Crystal record: NbWS3Se (P3m1)

This crystal was derived from Mo2S3Se (P3m1; itself made from MoS2 by substitution) by replacing Mo by W, then replacing 50% of the W by Re in an ordered pattern, then replacing Re by Nb.

Structure relaxed by PBE+D3(BJ) in our DFT code.

Computing times, on virtual CPUs of a shared Intel Xeon (Granite Rapids) server
Method | k-points | One run
PBE+D3(BJ) (our DFT code) | 12×12×3 | 48 s on 1 CPU
TPSS (VASP) | 12×12×3 | not given
One run is the wall time to compute the 6-atom cell from scratch, at fixed geometry with those k-points, plus any analysis of its bands, orbitals and charges, which differs between methods.

The density of states is a broadened average over interpolated bands, and can be 20% or more from the value at the Fermi level itself. The formation energy's elemental references include the S8 molecule.

{"space_group": "P3m1 (No. 156)", "abc_angstrom": [3.26, 3.26, 12.134], "angles": [90, 90, 120], "sites": [["S", "1a", 0, 0, 0.3784], ["S", "1b", 0.3333, 0.6667, 0.8821], ["S", "1a", 0, 0, 0.1178], ["Se", "1b", 0.3333, 0.6667, 0.6166], ["Nb", "1b", 0.3333, 0.6667, 0.2479], ["W", "1a", 0, 0, 0.7571]]}

Method | Formation energy (eV/atom) | Volume per atom (Å³) | Density of states at E_F (states/eV per atom)
PBE+D3(BJ) | −0.964 | 18.61 | 0.45

It has no band gap in PBE+D3(BJ), and the states at the Fermi level are mainly Nb d and S p.